Mg4Se3O5 (R3)

This crystal was built from MgO2 (Pa-3) by replacing 37.5% of the O by Se in an ordered pattern.

VASP relaxed the cell in r2SCAN, with PBE PAW potentials (O, Mg, Se), a 520 eV cutoff, Gaussian smearing of 0.02 eV. That geometry also served for the hybrid HSE06 (VASP). A copy was also relaxed with PBEsol (VASP).

Computing times, on virtual CPUs of a shared Intel Xeon server
Method | k-points | One run
r2SCAN (VASP) | 5×5×5 | 2.9 min on 1 CPU
PBEsol (VASP) | 5×5×5 | 1.9 min on 1 CPU
MS2 (VASP) | 5×5×5 | 5 min on 1 CPU
PBE0-1/3 (VASP) | 3×3×3 | 3 min on 4 CPUs
HSE06 (VASP) | 3×3×3 | 3.5 min on 4 CPUs
HSE06+BSE (VASP) | 7×7×7 | 70 min on 16 CPUs
One run is the wall time to compute the 12-atom cell from scratch, at fixed geometry with those k-points, plus any analysis of its bands, orbitals and charges, which differs between methods. The time of a method with +BSE in its name includes its semilocal bands and screening, but not the run whose gap it borrows.

A machine-learned potential finds that this structure, once disturbed, distorts and gains at least 11 meV per atom.

data_Mg4Se3O5
_symmetry_space_group_name_H-M 'R3'
_symmetry_Int_Tables_number 146
_cell_length_a 7.747
_cell_length_b 7.747
_cell_length_c 9.617
_cell_angle_alpha 90
_cell_angle_beta 90
_cell_angle_gamma 120
loop_
_atom_site_label
_atom_site_fract_x
_atom_site_fract_y
_atom_site_fract_z
Se1 0.0913 0.395 0.3013
O1 0.0694 0.6301 0.0309
O2 0 0 0.1036
O3 0 0 0.944
Mg1 0.299 0.2043 0.1683
Mg2 0 0 0.4509

Property | r2SCAN | HSE06 | PBEsol
Band gap (eV) | 1.82 | 2.65 | 1.40
Formation energy (eV/atom) | −1.462 | n/a | −1.364
Volume per atom (Å³) | 13.89 | n/a | 13.78
Mean static permittivity | n/a | n/a | 25.3
Harmonic-mean electron mass (m_e) | 1.151 | n/a | 1.063
Harmonic-mean hole mass (m_e) | 1.61 | n/a | 1.70

In r2SCAN the gap is indirect; the valence edge is mainly Se p and O p; the conduction edge is mainly Se p and O p. PBE0-1/3 typically makes a semiconductor's gap 1.1 eV too wide. The hybrid PBE0-1/3 in the program VASP disagrees on the band gap, giving 4.01 eV. Excitons were added by the Bethe-Salpeter equation (HSE06+BSE, in VASP), on r2SCAN bands moved rigidly to the gap of HSE06. In tests, such excitons' binding energies lay 10 to 90% above those of published calculations. The ions are held still. In a polar crystal their screening weakens the real binding, at times severalfold if it is well under 1 eV. HSE06's gap is often 1 to 3 eV too narrow in a wide-gap crystal, and about 1 eV in a thin film, which puts the excitons too low by as much, and an index up to 15% too high. In HSE06+BSE, the lowest direct exciton's binding energy is 0.64 eV and the lowest bright exciton's energy is 2.34 eV. The binding energy counts from the smallest direct gap, and that exciton is dark or weak.

At 0 K, PBEsol finds it unstable against strain.